Relaxed structures: Pt2GeSi

The amount of Ga in Pt2GeSi was varied, by putting it in place of one Ge atom in cells of 32 and 16 atoms. In each cell the atoms and the lattice relaxed.

Ga substituting for Ge in Pt2GeSi (Pmn21), 12.5% Ga, relaxed in r2SCAN (VASP):
32
Lattice="0 5.7443 6.0516 0 -5.7396 6.047 7.2371 -5.7419 -0.0023" pbc="T T T"
Ge 3.622 -3.241 0.485
Pt 1.809 -1.37 1.176
Pt 5.428 -4.344 1.85
Si 0.001 -0.38 2.514
Ge 1.809 -2.498 3.527
Ge 5.448 -2.498 3.524
Pt 3.62 -4.376 4.194
Pt 0.003 1.351 4.197
Pt 3.626 -7.117 4.888
Pt 7.228 -7.139 4.87
Pt 3.628 -1.397 4.872
Pt 7.23 -1.375 4.89
Si 1.809 -5.37 5.53
Si 5.43 -5.348 5.546
Si 1.809 0.392 5.532
Si 5.426 0.394 5.548
Ge 7.234 -3.239 6.535
Ge 0.012 -3.236 6.56
Ge 3.607 -3.236 6.56
Pt 5.436 -7.088 7.232
Pt 1.809 -1.34 7.209
Pt 5.42 -1.346 7.234
Pt 1.809 -4.369 7.891
Pt 5.428 -4.342 7.899
Pt 1.809 1.407 7.897
Si 3.618 -6.12 8.561
Si 0.022 -0.401 8.587
Si 3.597 -0.401 8.587
Ga 1.809 -2.509 9.581
Ge 5.408 -2.495 9.574
Pt 3.616 -4.389 10.244
Pt 7.236 -4.374 10.243

Ga substituting for Ge in Pt2GeSi (Pmn21), 12.5% Ga, relaxed in PBEsol (VASP):
32
Lattice="0 5.711 6.0141 0 -5.7074 6.0106 7.2183 -5.7092 -0.0017" pbc="T T T"
Ge 3.613 -3.228 0.489
Pt 1.805 -1.382 1.156
Pt 5.411 -4.344 1.853
Si 0 -0.384 2.49
Ge 1.805 -2.477 3.513
Ge 5.435 -2.479 3.511
Pt 3.61 -4.328 4.157
Pt 0.001 1.362 4.16
Pt 3.615 -7.054 4.871
Pt 7.209 -7.08 4.853
Pt 3.619 -1.37 4.855
Pt 7.212 -1.345 4.872
Si 1.805 -5.331 5.491
Si 5.415 -5.314 5.504
Si 1.805 0.393 5.49
Si 5.413 0.395 5.506
Ge 0.011 -3.225 6.53
Ge 3.599 -3.225 6.53
Ge 7.215 -3.226 6.502
Pt 5.421 -7.072 7.175
Pt 1.805 -1.355 7.152
Pt 5.406 -1.363 7.177
Pt 1.805 -4.364 7.859
Pt 5.416 -4.342 7.866
Pt 1.805 1.377 7.861
Si 3.61 -6.092 8.501
Si 0.022 -0.401 8.525
Si 3.587 -0.401 8.525
Ga 1.805 -2.486 9.53
Ge 5.393 -2.477 9.523
Pt 3.608 -4.345 10.171
Pt 7.217 -4.327 10.169

Ga substituting for Ge in Pt2GeSi (Pmn21), 25% Ga, relaxed in r2SCAN (VASP):
16
Lattice="-3.6272 5.6949 0.0048 -3.6272 -5.6949 -0.0048 3.6272 0.0049 6.0604" pbc="T T T"
Ge -3.604 -3.214 0.499
Ge -3.651 2.481 0.504
Pt -5.441 -1.366 1.176
Pt -1.814 -1.332 1.177
Pt -1.814 -4.34 1.845
Pt -1.814 1.407 1.847
Si -3.617 -0.395 2.536
Si -0.01 -0.395 2.536
Ga -1.814 -2.48 3.538
Ge -1.814 3.221 3.541
Pt -3.627 1.36 4.202
Pt 0 1.36 4.202
Pt 0.019 -1.368 4.893
Pt -0.019 4.327 4.898
Si -1.814 0.361 5.541
Si 1.814 0.413 5.549

Ga substituting for Ge in Pt2GeSi (Pmn21), 25% Ga, relaxed in PBEsol (VASP):
16
Lattice="-3.6195 5.6634 0.0036 -3.6195 -5.6634 -0.0036 3.6195 0.0037 6.0217" pbc="T T T"
Ge -3.597 -3.204 0.505
Ge -3.642 2.459 0.509
Pt -5.429 -1.378 1.157
Pt -1.81 -1.344 1.156
Pt -1.81 -4.334 1.849
Pt -1.81 1.38 1.849
Si -3.609 -0.398 2.51
Si -0.011 -0.398 2.51
Ga -1.81 -2.458 3.521
Ge -1.81 3.21 3.527
Pt -3.618 1.37 4.164
Pt -0.002 1.37 4.164
Pt 0.016 -1.344 4.874
Pt -0.016 4.32 4.877
Si -1.81 0.365 5.497
Si 1.81 0.414 5.504
